Relaxed structures: Ga7As6Sb

One point defect at a time was put into Ga7As6Sb: Ga vacancy (site 4 of 4); As vacancy (site 3 of 3). The perfect cell has 28 atoms. Its lattice was held, and the atoms relaxed.

A neutral Ga vacancy (site 4 of 4) in Ga7As6Sb (I-4m2), 28-atom cell, relaxed in r2SCAN:
{"group": "C222", "cell": {"a": 5.741, "b": 40.054, "c": 5.741}, "sites": [["As", "8l", 0.2441, 0.0328, 0.7555], ["As", "8l", 0.2497, 0.3964, 0.2506], ["As", "8l", 0.25, 0.3259, 0.7501], ["Ga", "2c", 0, 0.5, 0.5], ["Ga", "4g", 0, 0.1384, 0], ["Ga", "4g", 0, 0.2909, 0], ["Ga", "4g", 0, 0.4327, 0], ["Ga", "4h", 0, 0.0674, 0.5], ["Ga", "4h", 0, 0.2091, 0.5], ["Ga", "4h", 0, 0.3616, 0.5], ["Sb", "4k", 0.25, 0.25, 0.2499]]}

A neutral Ga vacancy (site 4 of 4) in Ga7As6Sb (I-4m2), 28-atom cell, relaxed in PBEsol:
{"group": "C222", "cell": {"a": 5.735, "b": 39.944, "c": 5.735}, "sites": [["As", "8l", 0.2352, 0.0296, 0.7691], ["As", "8l", 0.2481, 0.3985, 0.2534], ["As", "8l", 0.2493, 0.1731, 0.7513], ["Ga", "2c", 0, 0.5, 0.5], ["Ga", "4g", 0, 0.1364, 0], ["Ga", "4g", 0, 0.2914, 0], ["Ga", "4g", 0, 0.4347, 0], ["Ga", "4h", 0, 0.0646, 0.5], ["Ga", "4h", 0, 0.2084, 0.5], ["Ga", "4h", 0, 0.3627, 0.5], ["Sb", "4k", 0.25, 0.25, 0.2506]]}

A neutral As vacancy (site 3 of 3) in Ga7As6Sb (I-4m2), 28-atom cell, relaxed in r2SCAN:
27
Lattice="-4.0596 4.0596 0 -4.0596 -4.0596 0 -2.0298 -2.0298 20.0269" pbc="T T T"
Ga -0.34 -0.094 0.241
Ga -4.398 0.105 0.247
As -3.919 -2.026 1.41
Ga -5.494 2.033 2.017
Ga -5.486 -2.027 3.207
As -1.864 -0.172 4.023
As -5.924 0.178 4.022
Ga -7.97 0.008 5.487
Ga -3.911 0 5.486
As -3.981 -2.026 6.93
As -3.939 2.033 6.921
Ga -6.012 2.032 8.338
Ga -6.011 -2.024 8.375
Sb -6.117 0.014 10
Sb -2.054 -0.005 9.994
Ga -4.114 -4.055 11.649
Ga -4.107 0.004 11.642
As -8.227 -2.029 13.071
As -4.172 -2.021 13.072
Ga -6.222 -2.011 14.51
Ga -2.163 -2.038 14.506
As -6.262 -4.055 15.914
As -6.294 0.006 15.953
Ga -4.236 0.007 17.327
Ga -4.306 -4.056 17.413
As -8.424 -2.079 18.808
As -4.37 -1.972 18.804

A neutral As vacancy (site 3 of 3) in Ga7As6Sb (I-4m2), 28-atom cell, relaxed in PBEsol:
27
Lattice="-4.0549 4.0549 0 -4.0549 -4.0549 0 -2.0275 -2.0275 19.9722" pbc="T T T"
Ga -0.333 -0.105 0.253
Ga -4.382 0.12 0.263
As -3.897 -2.023 1.414
Ga -5.468 2.033 2.032
Ga -5.495 -2.025 3.192
As -1.881 -0.191 3.99
As -5.938 0.197 3.987
Ga -7.98 0.012 5.453
Ga -3.926 -0.006 5.451
As -3.99 -2.023 6.898
As -3.938 2.03 6.884
Ga -6.012 -2.021 8.346
Ga -6.008 2.029 8.297
Sb -6.113 0.017 9.967
Sb -2.054 -0.01 9.959
Ga -4.11 -4.05 11.616
Ga -4.101 0.004 11.608
As -8.214 -2.028 13.038
As -4.165 -2.019 13.039
Ga -6.209 -2.005 14.477
Ga -2.154 -2.04 14.472
As -6.243 -4.051 15.877
As -6.279 0.006 15.926
Ga -4.214 0.009 17.291
Ga -4.293 -4.052 17.381
As -8.408 -2.075 18.777
As -4.361 -1.97 18.769
